Relaxed structures: Ba2Mg3Ag

In Ba2Mg3Ag, every Mg atom was replaced by Al, Zn or Cd. Each began in the structure of Ba2Mg3Ag, and the atoms and the lattice relaxed within its symmetry.

Ba2Mg3Ag (R-3m), relaxed in PBEsol (our DFT code):
{"group": "R-3m", "cell": {"a": 6.323, "c": 15.669}, "sites": [["Ag", "3a", 0, 0, 0], ["Ba", "6c", 0, 0, 0.3733], ["Mg", "9d", 0, 0.5, 0.5]]}

Ba2Mg3Ag (R-3m), relaxed in N12 (VASP):
{"group": "R-3m", "cell": {"a": 6.357, "c": 16.054}, "sites": [["Ag", "3a", 0, 0, 0], ["Ba", "6c", 0, 0, 0.3732], ["Mg", "9d", 0, 0.5, 0.5]]}

Ba2Mg3Ag (R-3m), relaxed in rev-vdW-DF2 (CP2K):
{"group": "R-3m", "cell": {"a": 6.419, "c": 16.034}, "sites": [["Ag", "3a", 0, 0, 0], ["Ba", "6c", 0, 0, 0.3735], ["Mg", "9d", 0, 0.5, 0.5]]}

Ba2Al3Ag (R-3m), relaxed in PBEsol (our DFT code):
{"group": "R-3m", "cell": {"a": 5.88, "c": 14.79}, "sites": [["Ag", "3a", 0, 0, 0], ["Al", "9d", 0, 0.5, 0.5], ["Ba", "6c", 0, 0, 0.3758]]}

Ba2Al3Ag (R-3m), relaxed in N12 (VASP):
{"group": "R-3m", "cell": {"a": 5.9, "c": 14.849}, "sites": [["Ag", "3a", 0, 0, 0], ["Al", "9d", 0, 0.5, 0.5], ["Ba", "6c", 0, 0, 0.3765]]}

Ba2Al3Ag (R-3m), relaxed in rev-vdW-DF2 (CP2K):
{"group": "R-3m", "cell": {"a": 5.987, "c": 15.142}, "sites": [["Ag", "3a", 0, 0, 0], ["Al", "9d", 0, 0.5, 0.5], ["Ba", "6c", 0, 0, 0.3763]]}

Ba2Zn3Ag (R-3m), unstable to distortion according to a learned potential, relaxed in PBEsol (our DFT code):
{"group": "R-3m", "cell": {"a": 5.774, "c": 14.964}, "sites": [["Ag", "3a", 0, 0, 0], ["Ba", "6c", 0, 0, 0.3763], ["Zn", "9d", 0, 0.5, 0.5]]}

Ba2Zn3Ag (R-3m), unstable to distortion according to a learned potential, relaxed in N12 (VASP):
{"group": "R-3m", "cell": {"a": 5.874, "c": 15.106}, "sites": [["Ag", "3a", 0, 0, 0], ["Ba", "6c", 0, 0, 0.3763], ["Zn", "9d", 0, 0.5, 0.5]]}

Ba2Zn3Ag (R-3m), unstable to distortion according to a learned potential, relaxed in rev-vdW-DF2 (CP2K):
{"group": "R-3m", "cell": {"a": 5.978, "c": 15.098}, "sites": [["Ag", "3a", 0, 0, 0], ["Ba", "6c", 0, 0, 0.3765], ["Zn", "9d", 0, 0.5, 0.5]]}

Ba2Cd3Ag (R-3m), relaxed in PBEsol (our DFT code):
{"group": "R-3m", "cell": {"a": 6.111, "c": 15.476}, "sites": [["Ag", "3a", 0, 0, 0], ["Ba", "6c", 0, 0, 0.3743], ["Cd", "9d", 0, 0.5, 0.5]]}

Ba2Cd3Ag (R-3m), relaxed in N12 (VASP):
{"group": "R-3m", "cell": {"a": 6.211, "c": 15.638}, "sites": [["Ag", "3a", 0, 0, 0], ["Ba", "6c", 0, 0, 0.3748], ["Cd", "9d", 0, 0.5, 0.5]]}

Ba2Cd3Ag (R-3m), relaxed in rev-vdW-DF2 (CP2K):
{"group": "R-3m", "cell": {"a": 6.266, "c": 15.791}, "sites": [["Ag", "3a", 0, 0, 0], ["Ba", "6c", 0, 0, 0.3748], ["Cd", "9d", 0, 0.5, 0.5]]}

Ba2Cd3Ag (R-3m), held on the lattice of Ba2Mg3Ag, relaxed in r2SCAN (our DFT code):
{"group": "R-3m", "cell": {"a": 6.361, "c": 16.292}, "sites": [["Ag", "3a", 0, 0, 0], ["Ba", "6c", 0, 0, 0.3755], ["Cd", "9d", 0, 0.5, 0.5]]}

Ba2Cd3Ag (R-3m), held on the lattice of Ba2Mg3Ag, relaxed in PBEsol (our DFT code):
{"group": "R-3m", "cell": {"a": 6.323, "c": 15.669}, "sites": [["Ag", "3a", 0, 0, 0], ["Ba", "6c", 0, 0, 0.375], ["Cd", "9d", 0, 0.5, 0.5]]}

Ba2Cd3Ag (R-3m), held on the lattice of Ba2Mg3Ag, relaxed in N12 (VASP):
{"group": "R-3m", "cell": {"a": 6.357, "c": 16.054}, "sites": [["Ag", "3a", 0, 0, 0], ["Ba", "6c", 0, 0, 0.3754], ["Cd", "9d", 0, 0.5, 0.5]]}

Ba2Cd3Ag (R-3m), held on the lattice of Ba2Mg3Ag, relaxed in rev-vdW-DF2 (CP2K):
{"group": "R-3m", "cell": {"a": 6.419, "c": 16.035}, "sites": [["Ag", "3a", 0, 0, 0], ["Ba", "6c", 0, 0, 0.3752], ["Cd", "9d", 0, 0.5, 0.5]]}
